Relaxed structures: CdZn4Se4Te

In CdZn4Se4Te, every Zn atom was replaced by Mg, Sn or Hg. Each began in the structure of CdZn4Se4Te, and the atoms and the lattice relaxed within its symmetry.

CdMg4Se4Te (Imm2), relaxed in PBEsol:
{"group": "Imm2", "cell": {"a": 4.301, "b": 4.308, "c": 29.965}, "sites": [["Cd", "2a", 0, 0, 0.8067], ["Mg", "2a", 0, 0, 0.0003], ["Mg", "2a", 0, 0, 0.1914], ["Mg", "2a", 0, 0, 0.4051], ["Mg", "2a", 0, 0, 0.5955], ["Se", "2b", 0, 0.5, 0.1435], ["Se", "2b", 0, 0.5, 0.358], ["Se", "2b", 0, 0.5, 0.5481], ["Se", "2b", 0, 0.5, 0.9529], ["Te", "2b", 0, 0.5, 0.7485]]}

CdMg4Se4Te (Imm2), relaxed in HSE06:
{"group": "Imm2", "cell": {"a": 4.318, "b": 4.319, "c": 30.183}, "sites": [["Cd", "2a", 0, 0, 0.8067], ["Mg", "2a", 0, 0, 0.0005], ["Mg", "2a", 0, 0, 0.191], ["Mg", "2a", 0, 0, 0.4056], ["Mg", "2a", 0, 0, 0.5954], ["Se", "2b", 0, 0.5, 0.1432], ["Se", "2b", 0, 0.5, 0.3585], ["Se", "2b", 0, 0.5, 0.5481], ["Se", "2b", 0, 0.5, 0.9532], ["Te", "2b", 0, 0.5, 0.7478]]}

CdHg4Se4Te (Imm2), relaxed in HSE06:
{"group": "Imm2", "cell": {"a": 4.429, "b": 4.432, "c": 31.131}, "sites": [["Cd", "2b", 0, 0.5, 0.1942], ["Hg", "2b", 0, 0.5, 0], ["Hg", "2b", 0, 0.5, 0.4028], ["Hg", "2b", 0, 0.5, 0.5972], ["Hg", "2b", 0, 0.5, 0.8051], ["Se", "2a", 0, 0, 0.1462], ["Se", "2a", 0, 0, 0.3543], ["Se", "2a", 0, 0, 0.5488], ["Se", "2a", 0, 0, 0.9516], ["Te", "2a", 0, 0, 0.7499]]}

CdSn4Se4Te (Imm2), held on the lattice of CdZn4Se4Te, relaxed in r2SCAN:
{"group": "Imm2", "cell": {"a": 4.118, "b": 4.138, "c": 29.315}, "sites": [["Cd", "2b", 0, 0.5, 0.1883], ["Se", "2a", 0, 0, 0.147], ["Se", "2a", 0, 0, 0.3512], ["Se", "2a", 0, 0, 0.5595], ["Se", "2a", 0, 0, 0.9544], ["Sn", "2b", 0, 0.5, 0.0055], ["Sn", "2b", 0, 0.5, 0.4027], ["Sn", "2b", 0, 0.5, 0.602], ["Sn", "2b", 0, 0.5, 0.8003], ["Te", "2a", 0, 0, 0.7392]]}

CdSn4Se4Te (Imm2), held on the lattice of CdZn4Se4Te, relaxed in PBEsol:
{"group": "Imm2", "cell": {"a": 4.092, "b": 4.111, "c": 29.103}, "sites": [["Cd", "2a", 0, 0, 0.1891], ["Se", "2b", 0, 0.5, 0.1481], ["Se", "2b", 0, 0.5, 0.3511], ["Se", "2b", 0, 0.5, 0.5578], ["Se", "2b", 0, 0.5, 0.9539], ["Sn", "2a", 0, 0, 0.0047], ["Sn", "2a", 0, 0, 0.4026], ["Sn", "2a", 0, 0, 0.6021], ["Sn", "2a", 0, 0, 0.8006], ["Te", "2b", 0, 0.5, 0.7401]]}

CdSn4Se4Te (Imm2), held on the lattice of CdZn4Se4Te, relaxed in HSE06:
{"group": "Imm2", "cell": {"a": 4.141, "b": 4.159, "c": 29.449}, "sites": [["Cd", "2b", 0, 0.5, 0.1882], ["Se", "2a", 0, 0, 0.1469], ["Se", "2a", 0, 0, 0.351], ["Se", "2a", 0, 0, 0.5603], ["Se", "2a", 0, 0, 0.9544], ["Sn", "2b", 0, 0.5, 0.0057], ["Sn", "2b", 0, 0.5, 0.4026], ["Sn", "2b", 0, 0.5, 0.6024], ["Sn", "2b", 0, 0.5, 0.8], ["Te", "2a", 0, 0, 0.7387]]}
